Relaxed structures: RbCaVCl6

One point defect at a time was put into RbCaVCl6: Cl interstitial; Ca interstitial. The perfect cell has 27 atoms. Its lattice was held, and the atoms relaxed.

A neutral Cl interstitial in RbCaVCl6 (P312), 27-atom cell, spin-polarized, relaxed in r2SCAN (VASP) (doubtful: the result may have an error that comes from the set-up or the analysis):
28
Lattice="3.3615 5.8223 -7.1317 3.3615 -5.8223 -7.1317 -6.723 0 -7.1317" pbc="T T T"
Cl -0.613 -1.883 -16.816
Cl 2.27 0.25 -16.682
Cl -1.621 2.063 -16.372
Rb -0.248 -0.054 -14.191
Cl 1.562 2.381 -12.502
Cl -2.227 3.424 -12.501
Cl -2.011 -3.481 -12.06
Cl -2.652 0.201 -12.063
Cl 1.078 -2.118 -11.997
Cl 4.191 0.267 -12.009
Ca -0.031 3.999 -10.984
V -0.071 -3.844 -10.825
V -3.302 2.066 -10.831
V 3.277 2.128 -10.837
Ca -3.397 -1.824 -10.374
Ca 3.33 -1.824 -10.305
Cl 1.884 -4.193 -9.672
Cl 1.994 0.615 -9.683
Cl -1.298 2.043 -9.553
Cl 2.301 3.881 -9.561
Cl -0.934 -2.233 -9.23
Cl -4.272 0.517 -9.233
Cl 3.338 -1.816 -7.676
Rb 3.291 -5.439 -7.057
Rb 0.223 0.018 -7.058
Cl -2.785 0.369 -5.361
Cl 1.207 -2.202 -4.941
Cl 1.35 2.2 -4.871

A neutral Cl interstitial in RbCaVCl6 (P312), 27-atom cell, spin-polarized, relaxed in PBEsol (Quantum ESPRESSO) (doubtful: the result may have an error that comes from the set-up or the analysis):
28
Lattice="3.3211 5.7524 -7.1106 3.3211 -5.7524 -7.1106 -6.6423 0 -7.1106" pbc="T T T"
Cl -0.604 -1.842 -16.772
Cl 2.235 0.256 -16.657
Cl -1.615 2.038 -16.328
Rb -0.295 -0.094 -14.129
Cl 1.557 2.354 -12.457
Cl -2.207 3.37 -12.457
Cl -1.966 -3.385 -12.037
Cl 1.093 -2.101 -11.953
Cl -2.679 0.19 -12.04
Cl 4.121 0.245 -11.962
Ca -0.031 3.95 -10.955
V -0.06 -3.793 -10.795
V -3.274 2.047 -10.801
V 3.238 2.092 -10.803
Ca -3.356 -1.801 -10.332
Ca 3.291 -1.802 -10.249
Cl 1.953 0.598 -9.658
Cl 1.878 -4.153 -9.65
Cl -1.287 2.005 -9.551
Cl 2.283 3.837 -9.555
Cl -0.913 -2.219 -9.209
Cl -4.216 0.526 -9.213
Cl 3.298 -1.797 -7.647
Rb 3.243 -5.309 -7.017
Rb 0.28 -0.007 -7.018
Cl -2.761 0.375 -5.339
Cl 1.229 -2.218 -4.935
Cl 1.326 2.203 -4.848

A neutral Ca interstitial in RbCaVCl6 (P312), 27-atom cell, spin-polarized, relaxed in r2SCAN (VASP):
{"group": "R32", "cell": {"a": 11.645, "c": 21.395}, "sites": [["Ca", "3a", 0, 0, 0], ["Ca", "9d", 0, 0.349, 0], ["Cl", "18f", 0.0853, 0.5551, 0.2676], ["Cl", "18f", 0.0856, 0.5677, 0.9305], ["Cl", "18f", 0.1047, 0.5596, 0.5995], ["Rb", "3b", 0, 0, 0.5], ["Rb", "6c", 0, 0, 0.1794], ["V", "9d", 0, 0.672, 0]]}

A neutral Ca interstitial in RbCaVCl6 (P312), 27-atom cell, spin-polarized, relaxed in PBEsol (Quantum ESPRESSO):
{"group": "R32", "cell": {"a": 11.505, "c": 21.332}, "sites": [["Ca", "3a", 0, 0, 0], ["Ca", "9d", 0, 0.3506, 0], ["Cl", "18f", 0.0817, 0.5538, 0.2671], ["Cl", "18f", 0.0878, 0.5721, 0.9322], ["Cl", "18f", 0.104, 0.5589, 0.5999], ["Rb", "3b", 0, 0, 0.5], ["Rb", "6c", 0, 0, 0.1792], ["V", "9d", 0, 0.6749, 0]]}
